Relaxed structures: Al2GaBAs4

Biaxial strain was applied to Al2GaBAs4 in the (001) plane. Positive strain is tensile. The atoms and the rest of the lattice relaxed, so that the only stress is the imposed one.

Al2GaBAs4 (P-42m), -1.2% biaxial strain in the (001) plane, relaxed in PBEsol (VASP):
{"group": "P-42m", "cell": {"a": 5.378, "c": 5.54}, "sites": [["Al", "2f", 0, 0.5, 0.5], ["As", "4n", 0.227, 0.227, 0.2277], ["B", "1a", 0, 0, 0], ["Ga", "1d", 0.5, 0.5, 0]]}

Al2GaBAs4 (P-42m), +1.2% biaxial strain in the (001) plane, relaxed in PBEsol (VASP):
{"group": "P-42m", "cell": {"a": 5.509, "c": 5.427}, "sites": [["Al", "2f", 0, 0.5, 0.5], ["As", "4n", 0.2272, 0.2272, 0.2282], ["B", "1a", 0, 0, 0], ["Ga", "1d", 0.5, 0.5, 0]]}

Al2GaBAs4 (P-42m), +2.4% biaxial strain in the (001) plane, relaxed in PBEsol (VASP):
{"group": "P-42m", "cell": {"a": 5.574, "c": 5.368}, "sites": [["Al", "2f", 0, 0.5, 0.5], ["As", "4n", 0.2272, 0.2272, 0.2284], ["B", "1a", 0, 0, 0], ["Ga", "1d", 0.5, 0.5, 0]]}

Al2GaBAs4 (P-42m), +2.4% biaxial strain in the (001) plane, other dimensions held, relaxed in PBEsol (VASP):
{"group": "P-42m", "cell": {"a": 5.574, "c": 5.484}, "sites": [["Al", "2f", 0, 0.5, 0.5], ["As", "4n", 0.2272, 0.2272, 0.2284], ["B", "1a", 0, 0, 0], ["Ga", "1d", 0.5, 0.5, 0]]}
